Relaxed structures: NiAl2O4

A uniaxial stress strained NiAl2O4 along [110]. Positive strain is tensile. Indices refer to the conventional cell of the ordered crystal (Fd-3m). The atoms and the rest of the lattice relaxed, so that the only stress is the imposed one.

NiAl2O4 (Fd-3m), -1.5% uniaxial strain along [110], spin-polarized, relaxed in PBEsol (VASP):
{"group": "Imma", "cell": {"a": 5.621, "b": 5.688, "c": 8.181}, "sites": [["Al", "4b", 0, 0, 0.5], ["Al", "4c", 0.25, 0.25, 0.25], ["Ni", "4e", 0, 0.25, 0.8731], ["O", "8h", 0, 0.0253, 0.2666], ["O", "8i", 0.226, 0.25, 0.484]]}

NiAl2O4 (Fd-3m), -0.75% uniaxial strain along [110], spin-polarized, relaxed in PBEsol (VASP):
{"group": "Imma", "cell": {"a": 5.664, "b": 5.696, "c": 8.13}, "sites": [["Al", "4b", 0, 0, 0.5], ["Al", "4c", 0.25, 0.25, 0.25], ["Ni", "4e", 0, 0.25, 0.8738], ["O", "8h", 0, 0.0263, 0.2653], ["O", "8i", 0.2243, 0.25, 0.485]]}

NiAl2O4 (Fd-3m), +0.75% uniaxial strain along [110], spin-polarized, relaxed in PBEsol (VASP):
{"group": "Imma", "cell": {"a": 5.713, "b": 5.75, "c": 8.015}, "sites": [["Al", "4b", 0, 0, 0.5], ["Al", "4c", 0.25, 0.25, 0.25], ["Ni", "4e", 0, 0.25, 0.8738], ["O", "8h", 0, 0.0292, 0.2626], ["O", "8i", 0.2216, 0.25, 0.4877]]}

NiAl2O4 (Fd-3m), +1.5% uniaxial strain along [110], spin-polarized, relaxed in PBEsol (VASP):
{"group": "Imma", "cell": {"a": 5.715, "b": 5.793, "c": 7.965}, "sites": [["Al", "4a", 0, 0, 0], ["Al", "4c", 0.25, 0.25, 0.25], ["Ni", "4e", 0, 0.25, 0.6277], ["O", "8h", 0, 0.0308, 0.2384], ["O", "8i", 0.2209, 0.25, 0.0109]]}

NiAl2O4 (Fd-3m), +1.5% uniaxial strain along [110], other dimensions held, spin-polarized, relaxed in PBEsol (VASP):
{"group": "Imma", "cell": {"a": 5.707, "b": 5.793, "c": 8.071}, "sites": [["Al", "4a", 0, 0, 0], ["Al", "4c", 0.25, 0.25, 0.25], ["Ni", "4e", 0, 0.25, 0.6274], ["O", "8h", 0, 0.0296, 0.2366], ["O", "8i", 0.2223, 0.25, 0.0126]]}
